Ti3V3Pt2 (R32)

This crystal was modelled from Ti3Pt (Pm-3n) by replacing 50% of the Ti by V in an ordered pattern.

How was it computed?
Structure relaxed by r2SCAN in our DFT code. Relaxed separately: the hybrid HSE06 (our DFT code) and PBEsol (our DFT code).

Computing times, on virtual CPUs of a shared AMD EPYC server
Method | k-points | One run
r2SCAN (our DFT code) | 8×8×8 | 1.7 min on 1 CPU
r2SCAN (GPAW) | 8×8×8 | not given
PBEsol (our DFT code) | 8×8×8 | 48 s on 1 CPU
r2SCAN-L (VASP) | 8×8×8 | not given
r2SCAN+rVV10 (our DFT code) | 8×8×8 | 50 s on 1 CPU
HSE03 (our DFT code) | 7×7×7 | 68 s on 6 CPUs
HSE06 (our DFT code) | 7×7×7 | 70 s on 6 CPUs
PBEsol+DMFT (w2dynamics) | 8×8×8 | not given
One run is the wall time to compute the 8-atom cell from scratch, at fixed geometry with those k-points, plus any analysis of its bands, orbitals and charges, which differs between methods. DMFT's k-points and times are for primitive cells, which can have fewer atoms, and one run covers its bands and all the iterations of its loop.

HSE06 tends to make a metal's bands too wide and its moments too large, so a GGA is often nearer to measurement. The density of states is a broadened average over interpolated bands, and can be 20% or more from the value at the Fermi level itself.

Where are the atoms?
The crystal is trigonal (R32). Its primitive cell in POSCAR format:
Ti3V3Pt2
1.0
4.8969 -0.0001 -0.0001
-0.0001 4.8969 0.0001
-0.0001 0.0001 4.8969
V Ti Pt
3 3 2
Direct
0.25 0.9993 0.5007
0.4993 0.75 0.9993
0.0007 0.5007 0.75
0.75 0.9993 0.5007
0.4993 0.25 0.9993
0.0007 0.5007 0.25
0.0016 0.9984 0.9984
0.4984 0.5016 0.5016

What does the calculation predict?
Property | Method and value
Formation energy (eV/atom) | r2SCAN gives −0.615, HSE06 gives −0.652, PBEsol gives −0.589
Volume per atom (Å³) | r2SCAN gives 14.68, HSE06 gives 14.53, PBEsol gives 14.38
Bulk modulus (GPa) | r2SCAN gives 202, HSE06 gives 212, PBEsol gives 206
Density of states within 0.4 eV of E_F (states/eV per atom) | r2SCAN gives 0.80, HSE06 gives 0.49, PBEsol gives 0.87
Shear modulus (GPa) | r2SCAN gives 104, HSE06 gives 112, PBEsol gives 106
Debye temperature from elasticity (K) | r2SCAN gives 444, HSE06 gives 460, PBEsol gives 445

It has no band gap in r2SCAN, and the states at the Fermi level are mainly V d and Ti d. It has none in HSE03 or HSE06 either. The machine-learned potential MACE-MPA-0 disagrees on the shear modulus, giving 71 GPa. Dynamical mean-field theory (PBEsol+DMFT in w2dynamics; U = 3.7 eV and J = 0.57 eV on Ti d; U = 4.9 eV and J = 0.64 eV on V d) describes the paramagnet at 600 K. Such results depend on U and J. The paramagnet is a Fermi liquid. It has a mass enhancement of 1.3 and no large unscreened d moment.

What is known of its stability?
At 0 K, PBEsol finds no imaginary vibration at the zone centre. Its r2SCAN energy of mixing from Ti3Pt and V3Pt in the Pm-3n structure is −24 meV/atom.